Relaxed structures: ZrCl4

A uniaxial stress strained ZrCl4 along [100]. Positive strain is tensile. The atoms and the rest of the lattice relaxed, so that the only stress is the imposed one.

ZrCl4 (P2/c), relaxed in optB88-vdW (SIESTA):
{"group": "P2/c", "cell": {"a": 6.176, "b": 7.215, "c": 6.124, "beta": 108.91}, "sites": [["Cl", "4g", 0.2375, 0.1246, 0.0055], ["Cl", "4g", 0.2618, 0.3873, 0.5047], ["Zr", "2f", 0.5, 0.3276, 0.25]]}

ZrCl4 (P2/c), -1% uniaxial strain along [100], relaxed in PBE+D3(BJ) (VASP):
{"group": "P2/c", "cell": {"a": 6.261, "b": 7.432, "c": 6.201, "beta": 108.06}, "sites": [["Cl", "4g", 0.243, 0.1346, 0.0186], ["Cl", "4g", 0.2687, 0.392, 0.5064], ["Zr", "2f", 0.5, 0.3337, 0.25]]}

ZrCl4 (P2/c), -1% uniaxial strain along [100], relaxed in optB88-vdW (SIESTA):
{"group": "P2/c", "cell": {"a": 6.114, "b": 7.243, "c": 6.115, "beta": 108.29}, "sites": [["Cl", "4g", 0.2373, 0.1251, 0.007], ["Cl", "4g", 0.2604, 0.3878, 0.5073], ["Zr", "2f", 0.5, 0.3276, 0.25]]}

ZrCl4 (P2/c), -2% uniaxial strain along [100], relaxed in PBE+D3(BJ) (VASP):
{"group": "P2/c", "cell": {"a": 6.198, "b": 7.462, "c": 6.19, "beta": 107.09}, "sites": [["Cl", "4g", 0.2428, 0.1353, 0.022], ["Cl", "4g", 0.2676, 0.3926, 0.5104], ["Zr", "2f", 0.5, 0.3338, 0.25]]}

ZrCl4 (P2/c), -2% uniaxial strain along [100], relaxed in optB88-vdW (SIESTA):
{"group": "P2/c", "cell": {"a": 6.051, "b": 7.276, "c": 6.101, "beta": 107.53}, "sites": [["Cl", "4g", 0.2373, 0.1257, 0.0091], ["Cl", "4g", 0.2592, 0.3883, 0.5106], ["Zr", "2f", 0.5, 0.3276, 0.25]]}

ZrCl4 (P2/c), -3% uniaxial strain along [100], relaxed in PBE+D3(BJ) (VASP):
{"group": "P2/c", "cell": {"a": 6.136, "b": 7.49, "c": 6.18, "beta": 105.77}, "sites": [["Cl", "4g", 0.2427, 0.136, 0.027], ["Cl", "4g", 0.2669, 0.393, 0.516], ["Zr", "2f", 0.5, 0.334, 0.25]]}

ZrCl4 (P2/c), -3% uniaxial strain along [100], relaxed in optB88-vdW (SIESTA):
{"group": "P2/c", "cell": {"a": 5.99, "b": 7.315, "c": 6.086, "beta": 106.45}, "sites": [["Cl", "4g", 0.2373, 0.1266, 0.0126], ["Cl", "4g", 0.2583, 0.389, 0.5154], ["Zr", "2f", 0.5, 0.3277, 0.25]]}

ZrCl4 (P2/c), -3% uniaxial strain along [100], other dimensions held, relaxed in PBE+D3(BJ) (VASP):
{"group": "P2/c", "cell": {"a": 6.135, "b": 7.407, "c": 6.189, "beta": 108.14}, "sites": [["Cl", "4g", 0.2405, 0.133, 0.0159], ["Cl", "4g", 0.2643, 0.3915, 0.5064], ["Zr", "2f", 0.5, 0.3332, 0.25]]}

ZrCl4 (P2/c), -3% uniaxial strain along [100], other dimensions held, relaxed in optB88-vdW (SIESTA):
{"group": "P2/c", "cell": {"a": 5.99, "b": 7.213, "c": 6.104, "beta": 108.39}, "sites": [["Cl", "4g", 0.236, 0.1235, 0.0036], ["Cl", "4g", 0.2563, 0.387, 0.5076], ["Zr", "2f", 0.5, 0.3274, 0.25]]}
